Relaxed structures: YScAsSe

One point defect at a time was put into YScAsSe: Se vacancy; Y vacancy. The perfect cell has 52 atoms. Its lattice was held, and the atoms relaxed.

YScAsSe (R3m), relaxed in r2SCAN:
{"group": "R3m", "cell": {"a": 3.916, "c": 20.5}, "sites": [["As", "3a", 0, 0, 0.4176], ["Sc", "3a", 0, 0, 0.8199], ["Se", "3a", 0, 0, 0.2385], ["Y", "3a", 0, 0, 0.0003]]}

YScAsSe (R3m), relaxed in PBEsol:
{"group": "R3m", "cell": {"a": 3.861, "c": 20.311}, "sites": [["As", "3a", 0, 0, 0.5825], ["Sc", "3a", 0, 0, 0.1794], ["Se", "3a", 0, 0, 0.7616], ["Y", "3a", 0, 0, 0.0003]]}

A neutral Se vacancy in YScAsSe (R3m), 52-atom cell, relaxed in r2SCAN:
{"group": "R3", "cell": {"a": 14.118, "c": 20.5}, "sites": [["As", "3a", 0, 0, 0.9523], ["As", "9b", 0.0257, 0.4357, 0.6228], ["As", "9b", 0.0512, 0.8718, 0.2894], ["As", "9b", 0.1028, 0.7435, 0.6224], ["As", "9b", 0.1792, 0.0513, 0.624], ["Sc", "3a", 0, 0, 0.3585], ["Sc", "9b", 0.0258, 0.4361, 0.0252], ["Sc", "9b", 0.0522, 0.8694, 0.6915], ["Sc", "9b", 0.1028, 0.7436, 0.0251], ["Sc", "9b", 0.178, 0.0508, 0.0247], ["Se", "9b", 0.0268, 0.4369, 0.4436], ["Se", "9b", 0.0513, 0.8723, 0.1099], ["Se", "9b", 0.1032, 0.7427, 0.4437], ["Se", "9b", 0.1794, 0.0511, 0.444], ["Y", "3a", 0, 0, 0.54], ["Y", "9b", 0.0267, 0.436, 0.2056], ["Y", "9b", 0.0524, 0.8703, 0.8721], ["Y", "9b", 0.1032, 0.7443, 0.2055], ["Y", "9b", 0.1793, 0.0513, 0.2052]]}

A neutral Se vacancy in YScAsSe (R3m), 52-atom cell, relaxed in PBEsol:
{"group": "R3", "cell": {"a": 13.922, "c": 20.311}, "sites": [["As", "3a", 0, 0, 0.2603], ["As", "9b", 0.0257, 0.4358, 0.9303], ["As", "9b", 0.0512, 0.8718, 0.597], ["As", "9b", 0.1027, 0.7435, 0.9301], ["As", "9b", 0.1792, 0.0512, 0.9315], ["Sc", "3a", 0, 0, 0.6668], ["Sc", "9b", 0.0259, 0.436, 0.3336], ["Sc", "9b", 0.0522, 0.8692, 0.9998], ["Sc", "9b", 0.103, 0.7437, 0.3335], ["Sc", "9b", 0.1779, 0.0508, 0.3331], ["Se", "9b", 0.0265, 0.4367, 0.7511], ["Se", "9b", 0.0513, 0.8723, 0.4176], ["Se", "9b", 0.103, 0.7428, 0.7513], ["Se", "9b", 0.1794, 0.0511, 0.7516], ["Y", "3a", 0, 0, 0.847], ["Y", "9b", 0.0264, 0.4358, 0.5127], ["Y", "9b", 0.0523, 0.8704, 0.1793], ["Y", "9b", 0.1032, 0.7443, 0.5126], ["Y", "9b", 0.1792, 0.0512, 0.5124]]}

A neutral Y vacancy in YScAsSe (R3m), 52-atom cell, relaxed in r2SCAN:
{"group": "R3", "cell": {"a": 14.118, "c": 20.5}, "sites": [["As", "3a", 0, 0, 0.4169], ["As", "9b", 0.0273, 0.4363, 0.083], ["As", "9b", 0.0509, 0.8732, 0.7515], ["As", "9b", 0.1013, 0.7446, 0.0836], ["As", "9b", 0.1776, 0.0503, 0.0851], ["Sc", "3a", 0, 0, 0.8273], ["Sc", "9b", 0.027, 0.4352, 0.4871], ["Sc", "9b", 0.0503, 0.8722, 0.1536], ["Sc", "9b", 0.1045, 0.7452, 0.4867], ["Sc", "9b", 0.1792, 0.052, 0.4864], ["Se", "3a", 0, 0, 0.2388], ["Se", "9b", 0.0252, 0.4364, 0.9053], ["Se", "9b", 0.0512, 0.8722, 0.572], ["Se", "9b", 0.1016, 0.7443, 0.9057], ["Se", "9b", 0.1863, 0.0536, 0.9024], ["Y", "9b", 0.0307, 0.4372, 0.6666], ["Y", "9b", 0.0504, 0.8707, 0.3332], ["Y", "9b", 0.108, 0.7467, 0.6673], ["Y", "9b", 0.18, 0.0516, 0.667]]}

A neutral Y vacancy in YScAsSe (R3m), 52-atom cell, relaxed in PBEsol:
{"group": "R3", "cell": {"a": 13.922, "c": 20.311}, "sites": [["As", "3a", 0, 0, 0.4171], ["As", "9b", 0.0271, 0.4358, 0.083], ["As", "9b", 0.0511, 0.8731, 0.7515], ["As", "9b", 0.1014, 0.7442, 0.0836], ["As", "9b", 0.1752, 0.0496, 0.0841], ["Sc", "3a", 0, 0, 0.8272], ["Sc", "9b", 0.0257, 0.435, 0.4876], ["Sc", "9b", 0.0505, 0.8718, 0.1544], ["Sc", "9b", 0.1046, 0.7454, 0.4874], ["Sc", "9b", 0.1793, 0.052, 0.4872], ["Se", "3a", 0, 0, 0.2389], ["Se", "9b", 0.0252, 0.4361, 0.9053], ["Se", "9b", 0.0514, 0.8722, 0.572], ["Se", "9b", 0.1015, 0.744, 0.9056], ["Se", "9b", 0.1857, 0.053, 0.9024], ["Y", "9b", 0.0303, 0.4375, 0.6662], ["Y", "9b", 0.0507, 0.8709, 0.3328], ["Y", "9b", 0.1076, 0.7464, 0.6669], ["Y", "9b", 0.1797, 0.0517, 0.6666]]}
